Relaxed structures: Ca2Ru2O7

In Ca2Ru2O7, one Ru atom in 8 was replaced by Re or Os. All runs used one cell of 44 atoms, in which the atoms and the lattice relaxed.

Ca2Ru2O7 (started in Fd-3m), relaxed in HSE12s (doubtful: the cells may be in different spin or electronic states, so their differences needn't come from the stated change):
{"group": "I4_1/amd", "origin": 2, "cell": {"a": 7.116, "c": 10.068}, "sites": [["Ca", "8c", 0, 0, 0], ["O", "4a", 0, 0.25, 0.875], ["O", "8e", 0, 0.25, 0.1798], ["O", "16g", 0.1946, 0.0554, 0.375], ["Ru", "8d", 0, 0, 0.5]]}

Re substituting for Ru in Ca2Ru2O7 (Fd-3m), 1 in 8, spin-polarized, relaxed in r2SCAN (doubtful: the cells may be in different spin or electronic states, so their differences needn't come from the stated change):
{"group": "P2/m", "cell": {"a": 7.236, "b": 7.217, "c": 10.197, "beta": 90.37}, "sites": [["Ca", "1a", 0, 0, 0], ["Ca", "1d", 0.5, 0, 0], ["Ca", "1f", 0, 0.5, 0.5], ["Ca", "1h", 0.5, 0.5, 0.5], ["Ca", "4o", 0.2496, 0.2543, 0.7549], ["O", "2m", 0.2434, 0, 0.5661], ["O", "2m", 0.2477, 0, 0.1767], ["O", "2m", 0.2495, 0, 0.8738], ["O", "2n", 0.2487, 0.5, 0.625], ["O", "2n", 0.2492, 0.5, 0.9291], ["O", "2n", 0.25, 0.5, 0.3217], ["O", "4o", 0.0573, 0.1849, 0.3784], ["O", "4o", 0.0576, 0.3058, 0.1261], ["O", "4o", 0.4447, 0.1928, 0.3755], ["O", "4o", 0.4471, 0.3046, 0.1253], ["Re", "1c", 0, 0, 0.5], ["Ru", "1b", 0, 0.5, 0], ["Ru", "1e", 0.5, 0.5, 0], ["Ru", "1g", 0.5, 0, 0.5], ["Ru", "4o", 0.2561, 0.2518, 0.246]]}

Re substituting for Ru in Ca2Ru2O7 (Fd-3m), 1 in 8, spin-polarized, relaxed in PBEsol (doubtful):
{"group": "P2/m", "cell": {"a": 7.204, "b": 7.155, "c": 10.165, "beta": 90.72}, "sites": [["Ca", "1a", 0, 0, 0], ["Ca", "1d", 0.5, 0, 0], ["Ca", "1f", 0, 0.5, 0.5], ["Ca", "1h", 0.5, 0.5, 0.5], ["Ca", "4o", 0.2475, 0.2524, 0.7538], ["O", "2m", 0.2442, 0, 0.5706], ["O", "2m", 0.2483, 0, 0.8757], ["O", "2m", 0.2501, 0, 0.1815], ["O", "2n", 0.2485, 0.5, 0.9345], ["O", "2n", 0.2503, 0.5, 0.625], ["O", "2n", 0.2559, 0.5, 0.3156], ["O", "4o", 0.0574, 0.305, 0.1263], ["O", "4o", 0.0583, 0.1877, 0.379], ["O", "4o", 0.4396, 0.192, 0.3778], ["O", "4o", 0.4484, 0.3044, 0.1245], ["Re", "1c", 0, 0, 0.5], ["Ru", "1b", 0, 0.5, 0], ["Ru", "1e", 0.5, 0.5, 0], ["Ru", "1g", 0.5, 0, 0.5], ["Ru", "4o", 0.2571, 0.2516, 0.245]]}

Re substituting for Ru in Ca2Ru2O7 (Fd-3m), 1 in 8, spin-polarized, relaxed in HSE06 (doubtful):
{"group": "P2/m", "cell": {"a": 7.208, "b": 7.211, "c": 10.176, "beta": 90.31}, "sites": [["Ca", "1b", 0, 0.5, 0], ["Ca", "1c", 0, 0, 0.5], ["Ca", "1e", 0.5, 0.5, 0], ["Ca", "1g", 0.5, 0, 0.5], ["Ca", "4o", 0.251, 0.2555, 0.7444], ["O", "2m", 0.2508, 0, 0.6262], ["O", "2m", 0.2522, 0, 0.3198], ["O", "2m", 0.2593, 0, 0.9361], ["O", "2n", 0.2494, 0.5, 0.1795], ["O", "2n", 0.2524, 0.5, 0.8755], ["O", "2n", 0.2526, 0.5, 0.5729], ["O", "4o", 0.0536, 0.1947, 0.1267], ["O", "4o", 0.0541, 0.3037, 0.374], ["O", "4o", 0.4381, 0.3084, 0.375], ["O", "4o", 0.4405, 0.1831, 0.1213], ["Re", "1d", 0.5, 0, 0], ["Ru", "1a", 0, 0, 0], ["Ru", "1f", 0, 0.5, 0.5], ["Ru", "1h", 0.5, 0.5, 0.5], ["Ru", "4o", 0.24, 0.2518, 0.2531]]}

Os substituting for Ru in Ca2Ru2O7 (Fd-3m), 1 in 8, spin-polarized, relaxed in r2SCAN (doubtful: the cells may be in different spin or electronic states, so their differences needn't come from the stated change):
{"group": "P2/m", "cell": {"a": 7.217, "b": 7.22, "c": 10.192, "beta": 90.09}, "sites": [["Ca", "1b", 0, 0.5, 0], ["Ca", "1c", 0, 0, 0.5], ["Ca", "1e", 0.5, 0.5, 0], ["Ca", "1g", 0.5, 0, 0.5], ["Ca", "4o", 0.2486, 0.2517, 0.7477], ["O", "2m", 0.2483, 0, 0.3241], ["O", "2m", 0.2504, 0, 0.6256], ["O", "2m", 0.2529, 0, 0.9279], ["O", "2n", 0.2493, 0.5, 0.1772], ["O", "2n", 0.25, 0.5, 0.5727], ["O", "2n", 0.2506, 0.5, 0.8747], ["O", "4o", 0.0565, 0.1922, 0.1247], ["O", "4o", 0.0566, 0.3069, 0.375], ["O", "4o", 0.4408, 0.1906, 0.1235], ["O", "4o", 0.4429, 0.3074, 0.3747], ["Os", "1d", 0.5, 0, 0], ["Ru", "1a", 0, 0, 0], ["Ru", "1f", 0, 0.5, 0.5], ["Ru", "1h", 0.5, 0.5, 0.5], ["Ru", "4o", 0.249, 0.2504, 0.2509]]}

Os substituting for Ru in Ca2Ru2O7 (Fd-3m), 1 in 8, spin-polarized, relaxed in PBEsol (doubtful: the cells may be in different spin or electronic states, so their differences needn't come from the stated change):
{"group": "P2/m", "cell": {"a": 7.182, "b": 7.161, "c": 10.144, "beta": 90.29}, "sites": [["Ca", "1a", 0, 0, 0], ["Ca", "1d", 0.5, 0, 0], ["Ca", "1f", 0, 0.5, 0.5], ["Ca", "1h", 0.5, 0.5, 0.5], ["Ca", "4o", 0.2514, 0.2523, 0.7531], ["O", "2m", 0.2457, 0, 0.5691], ["O", "2m", 0.249, 0, 0.8749], ["O", "2m", 0.2518, 0, 0.1808], ["O", "2n", 0.2494, 0.5, 0.933], ["O", "2n", 0.2497, 0.5, 0.6248], ["O", "2n", 0.2526, 0.5, 0.3167], ["O", "4o", 0.0572, 0.3063, 0.1257], ["O", "4o", 0.0578, 0.1898, 0.377], ["O", "4o", 0.4429, 0.1926, 0.3755], ["O", "4o", 0.4459, 0.3054, 0.1247], ["Os", "1c", 0, 0, 0.5], ["Ru", "1b", 0, 0.5, 0], ["Ru", "1e", 0.5, 0.5, 0], ["Ru", "1g", 0.5, 0, 0.5], ["Ru", "4o", 0.2531, 0.2508, 0.2478]]}

Os substituting for Ru in Ca2Ru2O7 (Fd-3m), 1 in 8, spin-polarized, relaxed in HSE06 (doubtful: the cells may be in different spin or electronic states, so their differences needn't come from the stated change):
{"group": "P2/m", "cell": {"a": 7.202, "b": 7.198, "c": 10.166, "beta": 90.02}, "sites": [["Ca", "1a", 0, 0, 0], ["Ca", "1d", 0.5, 0, 0], ["Ca", "1f", 0, 0.5, 0.5], ["Ca", "1h", 0.5, 0.5, 0.5], ["Ca", "4o", 0.2516, 0.2507, 0.7511], ["O", "2m", 0.2498, 0, 0.8751], ["O", "2m", 0.2499, 0, 0.5727], ["O", "2m", 0.2512, 0, 0.1784], ["O", "2n", 0.2497, 0.5, 0.625], ["O", "2n", 0.2501, 0.5, 0.9289], ["O", "2n", 0.2503, 0.5, 0.321], ["O", "4o", 0.0591, 0.3092, 0.1249], ["O", "4o", 0.0604, 0.1908, 0.375], ["O", "4o", 0.4409, 0.1908, 0.3752], ["O", "4o", 0.4413, 0.309, 0.125], ["Os", "1c", 0, 0, 0.5], ["Ru", "1b", 0, 0.5, 0], ["Ru", "1e", 0.5, 0.5, 0], ["Ru", "1g", 0.5, 0, 0.5], ["Ru", "4o", 0.25, 0.2502, 0.2497]]}

Os substituting for Ru in Ca2Ru2O7 (Fd-3m), 1 in 8, spin-polarized, relaxed in HSE12s (doubtful: the cells may be in different spin or electronic states, so their differences needn't come from the stated change):
{"group": "P2/m", "cell": {"a": 7.166, "b": 7.161, "c": 10.118, "beta": 90.04}, "sites": [["Ca", "1a", 0, 0, 0], ["Ca", "1d", 0.5, 0, 0], ["Ca", "1f", 0, 0.5, 0.5], ["Ca", "1h", 0.5, 0.5, 0.5], ["Ca", "4o", 0.2516, 0.2505, 0.7509], ["O", "2m", 0.2497, 0, 0.8751], ["O", "2m", 0.2505, 0, 0.5723], ["O", "2m", 0.2507, 0, 0.1794], ["O", "2n", 0.2498, 0.5, 0.6249], ["O", "2n", 0.25, 0.5, 0.93], ["O", "2n", 0.2508, 0.5, 0.3197], ["O", "4o", 0.059, 0.309, 0.1248], ["O", "4o", 0.06, 0.1917, 0.3748], ["O", "4o", 0.4407, 0.191, 0.3752], ["O", "4o", 0.4416, 0.3086, 0.1249], ["Os", "1c", 0, 0, 0.5], ["Ru", "1b", 0, 0.5, 0], ["Ru", "1e", 0.5, 0.5, 0], ["Ru", "1g", 0.5, 0, 0.5], ["Ru", "4o", 0.2501, 0.2503, 0.2496]]}
